Relaxed structures: Hg3Zn12S3AsSe11

A second As atom was put on Se sites at different distances from the first, in As-doped HgZn4SSe4. All runs used one cell of 30 atoms, in which the atoms and the lattice relaxed.

Hg3Zn12S3AsSe11 (Cm), relaxed in r2SCAN:
{"group": "Cm", "cell": {"a": 6.944, "b": 12.028, "c": 16.859, "beta": 97.89}, "sites": [["As", "2a", 0.2792, 0.5, 0.3377], ["Hg", "2a", 0.0424, 0.5, 0.6071], ["Hg", "4b", 0.0325, 0.1634, 0.6076], ["S", "2a", 0.381, 0, 0.1487], ["S", "4b", 0.3838, 0.3323, 0.1487], ["Se", "2a", 0.0885, 0.5, 0.7638], ["Se", "2a", 0.1823, 0, 0.5326], ["Se", "2a", 0.486, 0.5, 0.9599], ["Se", "4b", 0.0878, 0.1664, 0.7642], ["Se", "4b", 0.1751, 0.3306, 0.5326], ["Se", "4b", 0.2795, 0.1666, 0.3384], ["Se", "4b", 0.4868, 0.1663, 0.9593], ["Zn", "2a", 0.1201, 0, 0.3842], ["Zn", "2a", 0.2315, 0.5, 0.1944], ["Zn", "2a", 0.3362, 0, 0.0102], ["Zn", "2a", 0.4378, 0.5, 0.8144], ["Zn", "4b", 0.1321, 0.3373, 0.3841], ["Zn", "4b", 0.23, 0.1666, 0.19], ["Zn", "4b", 0.337, 0.3328, 0.0102], ["Zn", "4b", 0.438, 0.1665, 0.8135]]}

Hg3Zn12S3AsSe11 (Cm), relaxed in PBEsol:
{"group": "Cm", "cell": {"a": 6.903, "b": 11.957, "c": 16.74, "beta": 97.9}, "sites": [["As", "2a", 0.2793, 0.5, 0.3379], ["Hg", "2a", 0.0427, 0.5, 0.6067], ["Hg", "4b", 0.0323, 0.1632, 0.6073], ["S", "2a", 0.3814, 0, 0.1491], ["S", "4b", 0.3838, 0.3324, 0.1491], ["Se", "2a", 0.0885, 0.5, 0.7634], ["Se", "2a", 0.1829, 0, 0.5328], ["Se", "2a", 0.4859, 0.5, 0.9601], ["Se", "4b", 0.0876, 0.1663, 0.7639], ["Se", "4b", 0.175, 0.3304, 0.5328], ["Se", "4b", 0.2795, 0.1666, 0.3386], ["Se", "4b", 0.4868, 0.1663, 0.9594], ["Zn", "2a", 0.1208, 0, 0.3843], ["Zn", "2a", 0.2314, 0.5, 0.194], ["Zn", "2a", 0.3362, 0, 0.0102], ["Zn", "2a", 0.4377, 0.5, 0.8142], ["Zn", "4b", 0.1318, 0.3369, 0.3843], ["Zn", "4b", 0.2299, 0.1666, 0.1899], ["Zn", "4b", 0.337, 0.3327, 0.0102], ["Zn", "4b", 0.4379, 0.1665, 0.8132]]}

Hg3Zn12S3AsSe11 (Cm), relaxed in r2SCAN+D4:
{"group": "Cm", "cell": {"a": 6.914, "b": 11.977, "c": 16.803, "beta": 97.89}, "sites": [["As", "2a", 0.2792, 0.5, 0.3376], ["Hg", "2a", 0.0427, 0.5, 0.6073], ["Hg", "4b", 0.0325, 0.1632, 0.6078], ["S", "2a", 0.3812, 0, 0.1488], ["S", "4b", 0.3838, 0.3324, 0.1488], ["Se", "2a", 0.0885, 0.5, 0.7638], ["Se", "2a", 0.1825, 0, 0.5323], ["Se", "2a", 0.486, 0.5, 0.96], ["Se", "4b", 0.0878, 0.1664, 0.7642], ["Se", "4b", 0.1749, 0.3305, 0.5323], ["Se", "4b", 0.2794, 0.1666, 0.3382], ["Se", "4b", 0.4867, 0.1663, 0.9594], ["Zn", "2a", 0.1203, 0, 0.3841], ["Zn", "2a", 0.2314, 0.5, 0.1943], ["Zn", "2a", 0.3362, 0, 0.0103], ["Zn", "2a", 0.4378, 0.5, 0.8145], ["Zn", "4b", 0.132, 0.3372, 0.3841], ["Zn", "4b", 0.2299, 0.1666, 0.1899], ["Zn", "4b", 0.337, 0.3328, 0.0103], ["Zn", "4b", 0.438, 0.1665, 0.8136]]}

Hg3Zn12S3As2Se10 (Cm), close pair, relaxed in r2SCAN:
{"group": "Cm", "cell": {"a": 6.913, "b": 11.977, "c": 16.972, "beta": 97.84}, "sites": [["As", "4b", 0.055, 0.1668, 0.6643], ["Hg", "2a", 0.3033, 0.5, 0.3908], ["Hg", "4b", 0.2939, 0.1698, 0.3914], ["S", "2a", 0.4494, 0.5, 0.8528], ["S", "4b", 0.4516, 0.1658, 0.8528], ["Se", "2a", 0.0538, 0.5, 0.6616], ["Se", "2a", 0.1599, 0, 0.4671], ["Se", "2a", 0.2459, 0.5, 0.2356], ["Se", "2a", 0.3466, 0, 0.0416], ["Se", "4b", 0.1539, 0.3358, 0.467], ["Se", "4b", 0.2454, 0.1669, 0.2361], ["Se", "4b", 0.3474, 0.333, 0.0411], ["Zn", "2a", 0.1034, 0.5, 0.8105], ["Zn", "2a", 0.1976, 0, 0.6136], ["Zn", "2a", 0.3951, 0, 0.1862], ["Zn", "2a", 0.496, 0.5, 0.9902], ["Zn", "4b", 0.1025, 0.1667, 0.8082], ["Zn", "4b", 0.2075, 0.3301, 0.6134], ["Zn", "4b", 0.3954, 0.3331, 0.1855], ["Zn", "4b", 0.497, 0.1661, 0.9901]]}

Hg3Zn12S3As2Se10 (Cm), close pair, relaxed in PBEsol:
{"group": "Cm", "cell": {"a": 6.871, "b": 11.902, "c": 16.858, "beta": 97.82}, "sites": [["As", "4b", 0.4453, 0.3332, 0.3359], ["Hg", "2a", 0.1967, 0, 0.6089], ["Hg", "4b", 0.2062, 0.3301, 0.6083], ["S", "2a", 0.0503, 0, 0.1476], ["S", "4b", 0.0484, 0.3341, 0.1476], ["Se", "2a", 0.1535, 0.5, 0.9584], ["Se", "2a", 0.2541, 0, 0.764], ["Se", "2a", 0.3401, 0.5, 0.5331], ["Se", "2a", 0.4463, 0, 0.3385], ["Se", "4b", 0.1525, 0.167, 0.959], ["Se", "4b", 0.2547, 0.3331, 0.7635], ["Se", "4b", 0.3467, 0.1641, 0.5332], ["Zn", "2a", 0.004, 0, 0.01], ["Zn", "2a", 0.1048, 0.5, 0.8135], ["Zn", "2a", 0.3019, 0.5, 0.3865], ["Zn", "2a", 0.3963, 0, 0.1895], ["Zn", "4b", 0.0029, 0.334, 0.01], ["Zn", "4b", 0.1046, 0.1668, 0.8143], ["Zn", "4b", 0.2925, 0.1697, 0.3866], ["Zn", "4b", 0.3971, 0.3333, 0.1916]]}

Hg3Zn12S3As2Se10 (Cm), close pair, relaxed in r2SCAN+D4:
{"group": "Cm", "cell": {"a": 6.883, "b": 11.923, "c": 16.919, "beta": 97.84}, "sites": [["As", "4b", 0.445, 0.3332, 0.3356], ["Hg", "2a", 0.1963, 0, 0.6095], ["Hg", "4b", 0.2063, 0.3301, 0.6087], ["S", "2a", 0.0506, 0, 0.1472], ["S", "4b", 0.0486, 0.3341, 0.1473], ["Se", "2a", 0.1535, 0.5, 0.9584], ["Se", "2a", 0.2541, 0, 0.7645], ["Se", "2a", 0.3397, 0.5, 0.5326], ["Se", "2a", 0.4461, 0, 0.3383], ["Se", "4b", 0.1526, 0.167, 0.9589], ["Se", "4b", 0.2546, 0.3331, 0.7639], ["Se", "4b", 0.3461, 0.164, 0.5327], ["Zn", "2a", 0.0041, 0, 0.01], ["Zn", "2a", 0.1049, 0.5, 0.8139], ["Zn", "2a", 0.3023, 0.5, 0.3863], ["Zn", "2a", 0.3966, 0, 0.1895], ["Zn", "4b", 0.0031, 0.334, 0.01], ["Zn", "4b", 0.1045, 0.1669, 0.8146], ["Zn", "4b", 0.2925, 0.1699, 0.3865], ["Zn", "4b", 0.3976, 0.3333, 0.1917]]}

Hg3Zn12S3As2Se10 (Cm), middle pair, spin-polarized, relaxed in r2SCAN:
{"group": "Cm", "cell": {"a": 6.929, "b": 12.012, "c": 16.879, "beta": 98.07}, "sites": [["As", "2a", 0.1803, 0.5, 0.0405], ["As", "2a", 0.3893, 0.5, 0.6624], ["Hg", "2a", 0.1268, 0, 0.392], ["Hg", "4b", 0.1329, 0.3353, 0.3919], ["S", "2a", 0.2842, 0, 0.8505], ["S", "4b", 0.2845, 0.3319, 0.8506], ["Se", "2a", 0.0773, 0, 0.2366], ["Se", "2a", 0.4878, 0, 0.4684], ["Se", "4b", 0.0781, 0.3334, 0.2366], ["Se", "4b", 0.179, 0.1664, 0.0399], ["Se", "4b", 0.3888, 0.1666, 0.6618], ["Se", "4b", 0.4919, 0.3319, 0.4683], ["Zn", "2a", 0.0462, 0.5, 0.6161], ["Zn", "2a", 0.2252, 0.5, 0.1824], ["Zn", "2a", 0.3367, 0, 0.9905], ["Zn", "2a", 0.4343, 0.5, 0.807], ["Zn", "4b", 0.0361, 0.1632, 0.616], ["Zn", "4b", 0.2272, 0.1666, 0.1859], ["Zn", "4b", 0.3243, 0.3374, 0.9905], ["Zn", "4b", 0.4381, 0.1662, 0.8104]]}

Hg3Zn12S3As2Se10 (Cm), middle pair, spin-polarized, relaxed in PBEsol:
{"group": "Cm", "cell": {"a": 6.887, "b": 11.943, "c": 16.755, "beta": 98.0}, "sites": [["As", "2a", 0.1802, 0.5, 0.0403], ["As", "2a", 0.3888, 0.5, 0.6622], ["Hg", "2a", 0.1263, 0, 0.3925], ["Hg", "4b", 0.1331, 0.3355, 0.3922], ["S", "2a", 0.2839, 0, 0.8501], ["S", "4b", 0.2845, 0.332, 0.8503], ["Se", "2a", 0.0775, 0, 0.237], ["Se", "2a", 0.4871, 0, 0.468], ["Se", "4b", 0.0787, 0.3336, 0.2368], ["Se", "4b", 0.1787, 0.1661, 0.0398], ["Se", "4b", 0.3887, 0.1666, 0.6616], ["Se", "4b", 0.4916, 0.3315, 0.4681], ["Zn", "2a", 0.0457, 0.5, 0.6159], ["Zn", "2a", 0.2263, 0.5, 0.1829], ["Zn", "2a", 0.3363, 0, 0.9902], ["Zn", "2a", 0.4347, 0.5, 0.8075], ["Zn", "4b", 0.0364, 0.1634, 0.616], ["Zn", "4b", 0.2277, 0.1665, 0.1861], ["Zn", "4b", 0.3242, 0.3368, 0.9905], ["Zn", "4b", 0.4382, 0.1662, 0.8105]]}

Hg3Zn12S3As2Se10 (Cm), middle pair, spin-polarized, relaxed in r2SCAN+D4:
{"group": "Cm", "cell": {"a": 6.898, "b": 11.96, "c": 16.824, "beta": 98.07}, "sites": [["As", "2a", 0.1802, 0.5, 0.0405], ["As", "2a", 0.3894, 0.5, 0.6626], ["Hg", "2a", 0.1264, 0, 0.3918], ["Hg", "4b", 0.133, 0.3355, 0.3918], ["S", "2a", 0.2841, 0, 0.8504], ["S", "4b", 0.2845, 0.3319, 0.8505], ["Se", "2a", 0.0772, 0, 0.2365], ["Se", "2a", 0.4878, 0, 0.4687], ["Se", "4b", 0.0781, 0.3335, 0.2366], ["Se", "4b", 0.1789, 0.1664, 0.0398], ["Se", "4b", 0.3889, 0.1666, 0.6619], ["Se", "4b", 0.4922, 0.3317, 0.4685], ["Zn", "2a", 0.0461, 0.5, 0.6162], ["Zn", "2a", 0.2252, 0.5, 0.1824], ["Zn", "2a", 0.3365, 0, 0.9903], ["Zn", "2a", 0.4343, 0.5, 0.8072], ["Zn", "4b", 0.0362, 0.1632, 0.6161], ["Zn", "4b", 0.2272, 0.1666, 0.1857], ["Zn", "4b", 0.3242, 0.3373, 0.9903], ["Zn", "4b", 0.4381, 0.1662, 0.8105]]}

Hg3Zn12S3As2Se10 (Cm), far pair, relaxed in r2SCAN:
{"group": "Cm", "cell": {"a": 6.911, "b": 11.998, "c": 16.901, "beta": 98.05}, "sites": [["As", "2a", 0.0783, 0, 0.2301], ["As", "2a", 0.3871, 0.5, 0.6627], ["Hg", "2a", 0.121, 0, 0.3778], ["Hg", "4b", 0.1356, 0.3358, 0.3947], ["S", "2a", 0.2835, 0, 0.8513], ["S", "4b", 0.2825, 0.3329, 0.8515], ["Se", "2a", 0.1788, 0.5, 0.0406], ["Se", "2a", 0.4778, 0, 0.4684], ["Se", "4b", 0.0808, 0.3336, 0.2382], ["Se", "4b", 0.1819, 0.1677, 0.0408], ["Se", "4b", 0.3868, 0.1667, 0.6626], ["Se", "4b", 0.4983, 0.3362, 0.4683], ["Zn", "2a", 0.0426, 0.5, 0.6149], ["Zn", "2a", 0.2319, 0.5, 0.1874], ["Zn", "2a", 0.328, 0, 0.9903], ["Zn", "2a", 0.4329, 0.5, 0.8064], ["Zn", "4b", 0.0331, 0.1632, 0.615], ["Zn", "4b", 0.2283, 0.1654, 0.1877], ["Zn", "4b", 0.331, 0.334, 0.9904], ["Zn", "4b", 0.4357, 0.1667, 0.8107]]}

Hg3Zn12S3As2Se10 (Cm), far pair, relaxed in PBEsol:
{"group": "Cm", "cell": {"a": 6.87, "b": 11.929, "c": 16.781, "beta": 98.03}, "sites": [["As", "2a", 0.078, 0, 0.2301], ["As", "2a", 0.3871, 0.5, 0.6623], ["Hg", "2a", 0.1202, 0, 0.3785], ["Hg", "4b", 0.1354, 0.336, 0.3953], ["S", "2a", 0.2835, 0, 0.8509], ["S", "4b", 0.283, 0.333, 0.8511], ["Se", "2a", 0.1789, 0.5, 0.0405], ["Se", "2a", 0.4761, 0, 0.4679], ["Se", "4b", 0.0808, 0.3337, 0.2387], ["Se", "4b", 0.1822, 0.1678, 0.0409], ["Se", "4b", 0.3868, 0.1666, 0.6624], ["Se", "4b", 0.4982, 0.3363, 0.468], ["Zn", "2a", 0.0423, 0.5, 0.6147], ["Zn", "2a", 0.2308, 0.5, 0.1875], ["Zn", "2a", 0.328, 0, 0.9902], ["Zn", "2a", 0.4336, 0.5, 0.8066], ["Zn", "4b", 0.0335, 0.1637, 0.6149], ["Zn", "4b", 0.2287, 0.166, 0.188], ["Zn", "4b", 0.3312, 0.334, 0.9903], ["Zn", "4b", 0.4361, 0.1667, 0.8107]]}

Hg3Zn12S3As2Se10 (Cm), far pair, relaxed in r2SCAN+D4:
{"group": "Cm", "cell": {"a": 6.88, "b": 11.948, "c": 16.847, "beta": 98.03}, "sites": [["As", "2a", 0.0781, 0, 0.2299], ["As", "2a", 0.3871, 0.5, 0.6629], ["Hg", "2a", 0.1207, 0, 0.3777], ["Hg", "4b", 0.1355, 0.3358, 0.3945], ["S", "2a", 0.2836, 0, 0.8513], ["S", "4b", 0.2828, 0.3329, 0.8515], ["Se", "2a", 0.1789, 0.5, 0.0405], ["Se", "2a", 0.4773, 0, 0.4685], ["Se", "4b", 0.0807, 0.3337, 0.2382], ["Se", "4b", 0.1821, 0.1678, 0.0408], ["Se", "4b", 0.3868, 0.1667, 0.6628], ["Se", "4b", 0.4984, 0.3363, 0.4685], ["Zn", "2a", 0.0425, 0.5, 0.6149], ["Zn", "2a", 0.2315, 0.5, 0.1872], ["Zn", "2a", 0.328, 0, 0.9902], ["Zn", "2a", 0.4332, 0.5, 0.8065], ["Zn", "4b", 0.0331, 0.1634, 0.615], ["Zn", "4b", 0.2282, 0.1656, 0.1876], ["Zn", "4b", 0.3311, 0.334, 0.9903], ["Zn", "4b", 0.4359, 0.1667, 0.8108]]}

HgZn4SSe4 (Cm), relaxed in r2SCAN:
{"group": "Cm", "cell": {"a": 6.968, "b": 4.023, "c": 16.787, "beta": 97.95}, "sites": [["Hg", "2a", 0.2019, 0, 0.6063], ["S", "2a", 0.0499, 0, 0.1496], ["Se", "2a", 0.1534, 0.5, 0.9599], ["Se", "2a", 0.2547, 0, 0.7641], ["Se", "2a", 0.3442, 0.5, 0.5331], ["Se", "2a", 0.446, 0, 0.3379], ["Zn", "2a", 0.0032, 0, 0.0095], ["Zn", "2a", 0.1043, 0.5, 0.8126], ["Zn", "2a", 0.2955, 0.5, 0.3866], ["Zn", "2a", 0.3969, 0, 0.1905]]}

HgZn4SSe4 (Cm), relaxed in PBEsol:
{"group": "Cm", "cell": {"a": 6.927, "b": 4.0, "c": 16.669, "beta": 97.96}, "sites": [["Hg", "2a", 0.2021, 0, 0.6061], ["S", "2a", 0.0499, 0, 0.1499], ["Se", "2a", 0.1533, 0.5, 0.9599], ["Se", "2a", 0.2546, 0, 0.7637], ["Se", "2a", 0.3446, 0.5, 0.5335], ["Se", "2a", 0.446, 0, 0.338], ["Zn", "2a", 0.0031, 0, 0.0095], ["Zn", "2a", 0.1041, 0.5, 0.8124], ["Zn", "2a", 0.2956, 0.5, 0.3867], ["Zn", "2a", 0.3967, 0, 0.1902]]}

HgZn4SSe4 (started in Cm), relaxed in r2SCAN+D4:
{"group": "R3m", "cell": {"a": 4.006, "c": 49.711}, "sites": [["Hg", "3a", 0, 0, 0.7978], ["S", "3a", 0, 0, 0.9501], ["Se", "3a", 0, 0, 0.1557], ["Se", "3a", 0, 0, 0.3467], ["Se", "3a", 0, 0, 0.5541], ["Se", "3a", 0, 0, 0.7453], ["Zn", "3a", 0, 0, 0.2045], ["Zn", "3a", 0, 0, 0.3957], ["Zn", "3a", 0, 0, 0.6032], ["Zn", "3a", 0, 0, 0.9968]]}
